Relaxed structures: MgCdSnO3

In MgCdSnO3, every Mg atom was replaced by Cu or Zn. Each began in the structure of MgCdSnO3, and the atoms and the lattice relaxed within its symmetry.

MgCdSnO3 (P4mm), unstable to distortion according to a learned potential, relaxed in r2SCAN+D3(BJ) (VASP):
{"group": "P4mm", "cell": {"a": 4.003, "c": 11.765}, "sites": [["Cd", "1a", 0, 0, 0.4363], ["Cd", "1b", 0.5, 0.5, 0.9397], ["Mg", "1a", 0, 0, 0.0275], ["Mg", "1b", 0.5, 0.5, 0.5961], ["O", "2c", 0, 0.5, 0.0064], ["O", "2c", 0, 0.5, 0.3611], ["O", "2c", 0, 0.5, 0.6343], ["Sn", "1a", 0, 0, 0.7272], ["Sn", "1b", 0.5, 0.5, 0.2697]]}

MgCdSnO3 (P4mm), unstable to distortion according to a learned potential, relaxed in rev-vdW-DF2 (VASP):
{"group": "P4mm", "cell": {"a": 4.039, "c": 11.887}, "sites": [["Cd", "1a", 0, 0, 0.4342], ["Cd", "1b", 0.5, 0.5, 0.9414], ["Mg", "1a", 0, 0, 0.0289], ["Mg", "1b", 0.5, 0.5, 0.5956], ["O", "2c", 0, 0.5, 0.0084], ["O", "2c", 0, 0.5, 0.3598], ["O", "2c", 0, 0.5, 0.6342], ["Sn", "1a", 0, 0, 0.7267], ["Sn", "1b", 0.5, 0.5, 0.2685]]}

CuCdSnO3 (P4mm), unstable to distortion according to a learned potential, relaxed in r2SCAN+D3(BJ) (VASP):
{"group": "P4mm", "cell": {"a": 3.804, "c": 10.787}, "sites": [["Cd", "1a", 0, 0, 0.4308], ["Cd", "1b", 0.5, 0.5, 0.9195], ["Cu", "1a", 0, 0, 0.0603], ["Cu", "1b", 0.5, 0.5, 0.5882], ["O", "2c", 0, 0.5, 0.0799], ["O", "2c", 0, 0.5, 0.3202], ["O", "2c", 0, 0.5, 0.6181], ["Sn", "1a", 0, 0, 0.7377], ["Sn", "1b", 0.5, 0.5, 0.2271]]}

CuCdSnO3 (P4mm), unstable to distortion according to a learned potential, relaxed in rev-vdW-DF2 (VASP):
{"group": "P4mm", "cell": {"a": 3.841, "c": 10.949}, "sites": [["Cd", "1a", 0, 0, 0.4285], ["Cd", "1b", 0.5, 0.5, 0.9198], ["Cu", "1a", 0, 0, 0.0593], ["Cu", "1b", 0.5, 0.5, 0.5882], ["O", "2c", 0, 0.5, 0.0808], ["O", "2c", 0, 0.5, 0.3209], ["O", "2c", 0, 0.5, 0.6184], ["Sn", "1a", 0, 0, 0.737], ["Sn", "1b", 0.5, 0.5, 0.2269]]}

ZnCdSnO3 (P4mm), unstable to distortion according to a learned potential, relaxed in r2SCAN+D3(BJ) (VASP):
{"group": "P4mm", "cell": {"a": 3.993, "c": 11.704}, "sites": [["Cd", "1a", 0, 0, 0.4349], ["Cd", "1b", 0.5, 0.5, 0.9389], ["O", "2c", 0, 0.5, 0.0084], ["O", "2c", 0, 0.5, 0.3587], ["O", "2c", 0, 0.5, 0.6345], ["Sn", "1a", 0, 0, 0.7289], ["Sn", "1b", 0.5, 0.5, 0.2678], ["Zn", "1a", 0, 0, 0.0362], ["Zn", "1b", 0.5, 0.5, 0.5901]]}

ZnCdSnO3 (P4mm), unstable to distortion according to a learned potential, relaxed in rev-vdW-DF2 (VASP):
{"group": "P4mm", "cell": {"a": 4.029, "c": 11.828}, "sites": [["Cd", "1a", 0, 0, 0.4326], ["Cd", "1b", 0.5, 0.5, 0.9389], ["O", "2c", 0, 0.5, 0.0086], ["O", "2c", 0, 0.5, 0.3571], ["O", "2c", 0, 0.5, 0.6359], ["Sn", "1a", 0, 0, 0.73], ["Sn", "1b", 0.5, 0.5, 0.2666], ["Zn", "1a", 0, 0, 0.0371], ["Zn", "1b", 0.5, 0.5, 0.5916]]}
